Relaxed structures: AgSb

In AgSb, a fraction x of the Ag atoms was replaced by Cu. Every composition used one cell of 8 atoms with 4 of these sites, and the atoms and the lattice relaxed.

AgSb (P21/m), relaxed in PBEsol (VASP):
{"group": "P2_1/m", "cell": {"a": 3.981, "b": 4.209, "c": 5.57, "beta": 110.65}, "sites": [["Ag", "2e", 0.0847, 0.25, 0.1804], ["Sb", "2e", 0.3669, 0.25, 0.7214]]}

CuAgSb2 (Pm), relaxed in PBEsol (VASP):
{"group": "Pm", "cell": {"a": 3.927, "b": 4.002, "c": 5.48, "beta": 110.99}, "sites": [["Ag", "1a", 0.0808, 0, 0.1635], ["Cu", "1b", 0.9087, 0.5, 0.8145], ["Sb", "1a", 0.3636, 0, 0.7253], ["Sb", "1b", 0.6469, 0.5, 0.2967]]}

CuSb (P21/m), relaxed in PBEsol (VASP):
{"group": "P2_1/m", "cell": {"a": 3.815, "b": 3.929, "c": 5.225, "beta": 111.24}, "sites": [["Cu", "2e", 0.0805, 0.25, 0.1613], ["Sb", "2e", 0.3602, 0.25, 0.7194]]}
